Computed properties of Ag2ZnGeSe2S2 (C2)

This crystal was modelled from Cu2ZnGeS4 (I-42m) by replacing Cu by Ag, then replacing 50% of the S by Se in an ordered pattern.

r2SCAN: meta-GGA DFT (our DFT code), gave the structure
HSE06: hybrid DFT (our DFT code), relaxed for itself
PBEsol: plane-wave DFT (our DFT code), relaxed for itself

Computing times, on virtual CPUs of a shared AMD EPYC server
Method | k-points | One run
r2SCAN (our DFT code) | 6×6×6 | 2.9 min on 1 CPU
PBEsol (our DFT code) | 6×6×6 | 1.9 min on 1 CPU
mBJ (VASP) | 6×6×6 | not given
TASK (GPAW) | 6×6×6 | not given
B3LYP (VASP) | 3×3×3 | not given
HSE06 (our DFT code) | 3×3×3 | 72 s on 1 CPU
One run is the wall time to compute the 8-atom cell from scratch, at fixed geometry with those k-points, plus any analysis of its bands, orbitals and charges, which differs between methods. Semilocal runs correct the energies, forces and stresses of HSE06 (our DFT code) for a coarse k-mesh, and a single run's time leaves them out.

The formation energy's elemental references include the S8 molecule. The HSE06 k-mesh is coarse, which can put its gap about 0.05 eV off.

Property | Method and value
Band gap (eV) | r2SCAN gives 0.65, HSE06 gives 1.27, PBEsol gives 0.13
Formation energy (eV/atom) | r2SCAN gives −0.421, HSE06 gives −0.440, PBEsol gives −0.317
Volume per atom (Å³) | r2SCAN gives 23.00, HSE06 gives 23.35, PBEsol gives 22.40
Harmonic-mean electron mass (m_e) | r2SCAN gives 0.127, HSE06 gives 0.155
Harmonic-mean hole mass (m_e) | r2SCAN gives 0.33, HSE06 gives 0.38

In r2SCAN the valence edge is mainly Se p, S p and Ag d.

At 0 K, r2SCAN finds no imaginary vibration at the zone centre.

The crystal is monoclinic (C2). Its primitive cell in POSCAR format:
Ag2ZnGeSe2S2
1.0
-2.719 2.7556 6.1795
2.719 -2.7251 6.1655
2.719 2.7251 -6.1655
Se S Ag Zn Ge
2 2 2 1 1
Direct
0.141 0.6238 0.9989
0.859 0.858 0.4828
0.3627 0.3634 0.5164
0.6373 0.1537 0.0007
0.2943 0.7509 0.5441
0.7057 0.2498 0.4565
0 0.0068 0.0068
0.5 0.4937 0.9937

Zn has 2 S at 2.36 and 2 Se at 2.48 Å; Ag has 2 S at 2.51 to 2.52 and 2 Se at 2.66 to 2.68 Å; Ge has 2 S at 2.25 and 2 Se at 2.38 Å.